Relaxed structures: MgSnO3

A uniaxial stress strained MgSnO3 along [010]. Positive strain is tensile. Indices refer to the conventional cell of the ordered crystal (P21/m). The atoms and the rest of the lattice relaxed, so that the only stress is the imposed one.

MgSnO3 (P21/m), relaxed in HSE06 (our DFT code):
{"group": "P2_1/m", "cell": {"a": 5.396, "b": 3.236, "c": 7.823, "beta": 107.56}, "sites": [["Mg", "2e", 0.013, 0.75, 0.3428], ["O", "2e", 0.1745, 0.75, 0.6159], ["O", "2e", 0.3061, 0.25, 0.9089], ["O", "2e", 0.311, 0.75, 0.2486], ["Sn", "2e", 0.4951, 0.25, 0.1805]]}

MgSnO3 (P21/m), relaxed in LDA (VASP):
{"group": "P2_1/m", "cell": {"a": 5.378, "b": 3.226, "c": 7.772, "beta": 107.74}, "sites": [["Mg", "2e", 0.0092, 0.75, 0.3423], ["O", "2e", 0.1747, 0.75, 0.613], ["O", "2e", 0.3044, 0.25, 0.906], ["O", "2e", 0.3047, 0.75, 0.2481], ["Sn", "2e", 0.4922, 0.25, 0.1813]]}

MgSnO3 (P21/m), relaxed in BEEF-vdW (VASP):
{"group": "P2_1/m", "cell": {"a": 5.476, "b": 3.3, "c": 7.939, "beta": 107.52}, "sites": [["Mg", "2e", 0.0131, 0.75, 0.3426], ["O", "2e", 0.1705, 0.75, 0.6161], ["O", "2e", 0.3035, 0.25, 0.9088], ["O", "2e", 0.3117, 0.75, 0.2515], ["Sn", "2e", 0.4956, 0.25, 0.1812]]}

MgSnO3 (P21/m), relaxed in optB88-vdW (SIESTA):
{"group": "P2_1/m", "cell": {"a": 5.522, "b": 3.315, "c": 7.952, "beta": 107.88}, "sites": [["Mg", "2e", 0.0115, 0.75, 0.3411], ["O", "2e", 0.1685, 0.75, 0.6143], ["O", "2e", 0.3033, 0.25, 0.9063], ["O", "2e", 0.3101, 0.75, 0.2519], ["Sn", "2e", 0.4944, 0.25, 0.1822]]}

MgSnO3 (P21/m), -0.8% uniaxial strain along [010], relaxed in HSE06 (our DFT code):
{"group": "P2_1/m", "cell": {"a": 5.407, "b": 3.21, "c": 7.84, "beta": 107.54}, "sites": [["Mg", "2e", 0.0135, 0.75, 0.3431], ["O", "2e", 0.1758, 0.75, 0.6153], ["O", "2e", 0.306, 0.25, 0.9088], ["O", "2e", 0.3098, 0.75, 0.2482], ["Sn", "2e", 0.4954, 0.25, 0.1805]]}

MgSnO3 (P21/m), -0.8% uniaxial strain along [010], relaxed in PBEsol (our DFT code):
{"group": "P2_1/m", "cell": {"a": 5.437, "b": 3.219, "c": 7.867, "beta": 107.66}, "sites": [["Mg", "2e", 0.0132, 0.75, 0.3425], ["O", "2e", 0.1749, 0.75, 0.6141], ["O", "2e", 0.3036, 0.25, 0.9079], ["O", "2e", 0.309, 0.75, 0.2486], ["Sn", "2e", 0.4956, 0.25, 0.1808]]}

MgSnO3 (P21/m), -0.8% uniaxial strain along [010], relaxed in r2SCAN (our DFT code):
{"group": "P2_1/m", "cell": {"a": 5.414, "b": 3.215, "c": 7.839, "beta": 107.57}, "sites": [["Mg", "2e", 0.012, 0.75, 0.3428], ["O", "2e", 0.1765, 0.75, 0.6142], ["O", "2e", 0.3046, 0.25, 0.9081], ["O", "2e", 0.3081, 0.75, 0.2483], ["Sn", "2e", 0.4946, 0.25, 0.1808]]}

MgSnO3 (P21/m), -0.8% uniaxial strain along [010], relaxed in BEEF-vdW (VASP):
{"group": "P2_1/m", "cell": {"a": 5.487, "b": 3.274, "c": 7.956, "beta": 107.5}, "sites": [["Mg", "2e", 0.0134, 0.75, 0.3429], ["O", "2e", 0.172, 0.75, 0.6156], ["O", "2e", 0.3034, 0.25, 0.9086], ["O", "2e", 0.3102, 0.75, 0.2509], ["Sn", "2e", 0.4958, 0.25, 0.1812]]}

MgSnO3 (P21/m), -1.6% uniaxial strain along [010], relaxed in HSE06 (our DFT code):
{"group": "P2_1/m", "cell": {"a": 5.419, "b": 3.184, "c": 7.857, "beta": 107.53}, "sites": [["Mg", "2e", 0.014, 0.75, 0.3435], ["O", "2e", 0.177, 0.75, 0.6148], ["O", "2e", 0.3059, 0.25, 0.9087], ["O", "2e", 0.3085, 0.75, 0.2478], ["Sn", "2e", 0.4957, 0.25, 0.1806]]}

MgSnO3 (P21/m), -1.6% uniaxial strain along [010], relaxed in PBEsol (our DFT code):
{"group": "P2_1/m", "cell": {"a": 5.449, "b": 3.193, "c": 7.884, "beta": 107.67}, "sites": [["Mg", "2e", 0.0135, 0.75, 0.3428], ["O", "2e", 0.1763, 0.75, 0.6135], ["O", "2e", 0.3035, 0.25, 0.9077], ["O", "2e", 0.3075, 0.75, 0.2481], ["Sn", "2e", 0.4957, 0.25, 0.1808]]}

MgSnO3 (P21/m), -1.6% uniaxial strain along [010], relaxed in r2SCAN (our DFT code):
{"group": "P2_1/m", "cell": {"a": 5.426, "b": 3.189, "c": 7.856, "beta": 107.57}, "sites": [["Mg", "2e", 0.0124, 0.75, 0.343], ["O", "2e", 0.1778, 0.75, 0.6136], ["O", "2e", 0.3045, 0.25, 0.908], ["O", "2e", 0.3066, 0.75, 0.2478], ["Sn", "2e", 0.4948, 0.25, 0.1809]]}

MgSnO3 (P21/m), -1.6% uniaxial strain along [010], relaxed in BEEF-vdW (VASP):
{"group": "P2_1/m", "cell": {"a": 5.497, "b": 3.247, "c": 7.973, "beta": 107.49}, "sites": [["Mg", "2e", 0.0137, 0.75, 0.3432], ["O", "2e", 0.1734, 0.75, 0.615], ["O", "2e", 0.3034, 0.25, 0.9085], ["O", "2e", 0.3088, 0.75, 0.2503], ["Sn", "2e", 0.496, 0.25, 0.1812]]}

MgSnO3 (P21/m), -2.4% uniaxial strain along [010], relaxed in HSE06 (our DFT code):
{"group": "P2_1/m", "cell": {"a": 5.43, "b": 3.158, "c": 7.873, "beta": 107.53}, "sites": [["Mg", "2e", 0.0145, 0.75, 0.3438], ["O", "2e", 0.1782, 0.75, 0.6142], ["O", "2e", 0.3058, 0.25, 0.9086], ["O", "2e", 0.3073, 0.75, 0.2475], ["Sn", "2e", 0.4961, 0.25, 0.1806]]}

MgSnO3 (P21/m), -2.4% uniaxial strain along [010], relaxed in PBEsol (our DFT code):
{"group": "P2_1/m", "cell": {"a": 5.461, "b": 3.167, "c": 7.9, "beta": 107.68}, "sites": [["Mg", "2e", 0.0138, 0.75, 0.343], ["O", "2e", 0.1776, 0.75, 0.613], ["O", "2e", 0.3033, 0.25, 0.9076], ["O", "2e", 0.3061, 0.75, 0.2476], ["Sn", "2e", 0.4959, 0.25, 0.1809]]}

MgSnO3 (P21/m), -2.4% uniaxial strain along [010], relaxed in r2SCAN (our DFT code):
{"group": "P2_1/m", "cell": {"a": 5.437, "b": 3.163, "c": 7.873, "beta": 107.59}, "sites": [["Mg", "2e", 0.0127, 0.75, 0.3433], ["O", "2e", 0.1791, 0.75, 0.613], ["O", "2e", 0.3044, 0.25, 0.9079], ["O", "2e", 0.3052, 0.75, 0.2473], ["Sn", "2e", 0.4949, 0.25, 0.1809]]}

MgSnO3 (P21/m), -2.4% uniaxial strain along [010], relaxed in LDA (VASP):
{"group": "P2_1/m", "cell": {"a": 5.415, "b": 3.148, "c": 7.821, "beta": 107.84}, "sites": [["Mg", "2e", 0.0099, 0.75, 0.3429], ["O", "2e", 0.1791, 0.75, 0.6112], ["O", "2e", 0.2997, 0.75, 0.2463], ["O", "2e", 0.3039, 0.25, 0.9056], ["Sn", "2e", 0.4922, 0.25, 0.1813]]}

MgSnO3 (P21/m), -2.4% uniaxial strain along [010], relaxed in BEEF-vdW (VASP):
{"group": "P2_1/m", "cell": {"a": 5.508, "b": 3.221, "c": 7.99, "beta": 107.48}, "sites": [["Mg", "2e", 0.0141, 0.75, 0.3435], ["O", "2e", 0.1748, 0.75, 0.6144], ["O", "2e", 0.3033, 0.25, 0.9084], ["O", "2e", 0.3075, 0.75, 0.2498], ["Sn", "2e", 0.4963, 0.25, 0.1812]]}

MgSnO3 (P21/m), -2.4% uniaxial strain along [010], relaxed in optB88-vdW (SIESTA):
{"group": "P2_1/m", "cell": {"a": 5.558, "b": 3.236, "c": 8.002, "beta": 107.93}, "sites": [["Mg", "2e", 0.0113, 0.75, 0.3415], ["O", "2e", 0.1736, 0.75, 0.6123], ["O", "2e", 0.3031, 0.25, 0.9057], ["O", "2e", 0.304, 0.75, 0.2491], ["Sn", "2e", 0.4941, 0.25, 0.1821]]}

MgSnO3 (P21/m), -2.4% uniaxial strain along [010], other dimensions held, relaxed in HSE06 (our DFT code):
{"group": "P2_1/m", "cell": {"a": 5.396, "b": 3.158, "c": 7.823, "beta": 107.56}, "sites": [["Mg", "2e", 0.0118, 0.75, 0.3431], ["O", "2e", 0.1799, 0.75, 0.6131], ["O", "2e", 0.3047, 0.25, 0.908], ["O", "2e", 0.3048, 0.75, 0.2468], ["Sn", "2e", 0.4938, 0.25, 0.1807]]}

MgSnO3 (P21/m), -2.4% uniaxial strain along [010], other dimensions held, relaxed in PBEsol (our DFT code):
{"group": "P2_1/m", "cell": {"a": 5.426, "b": 3.167, "c": 7.85, "beta": 107.66}, "sites": [["Mg", "2e", 0.0115, 0.75, 0.3425], ["O", "2e", 0.1791, 0.75, 0.612], ["O", "2e", 0.3023, 0.25, 0.9072], ["O", "2e", 0.304, 0.75, 0.2471], ["Sn", "2e", 0.494, 0.25, 0.181]]}

MgSnO3 (P21/m), -2.4% uniaxial strain along [010], other dimensions held, relaxed in r2SCAN (our DFT code):
{"group": "P2_1/m", "cell": {"a": 5.403, "b": 3.163, "c": 7.823, "beta": 107.56}, "sites": [["Mg", "2e", 0.0103, 0.75, 0.3427], ["O", "2e", 0.1806, 0.75, 0.612], ["O", "2e", 0.3031, 0.75, 0.2468], ["O", "2e", 0.3034, 0.25, 0.9074], ["Sn", "2e", 0.493, 0.25, 0.181]]}

MgSnO3 (P21/m), -2.4% uniaxial strain along [010], other dimensions held, relaxed in BEEF-vdW (VASP):
{"group": "P2_1/m", "cell": {"a": 5.476, "b": 3.221, "c": 7.939, "beta": 107.52}, "sites": [["Mg", "2e", 0.0121, 0.75, 0.343], ["O", "2e", 0.176, 0.75, 0.6135], ["O", "2e", 0.3023, 0.25, 0.908], ["O", "2e", 0.3057, 0.75, 0.2494], ["Sn", "2e", 0.4944, 0.25, 0.1813]]}
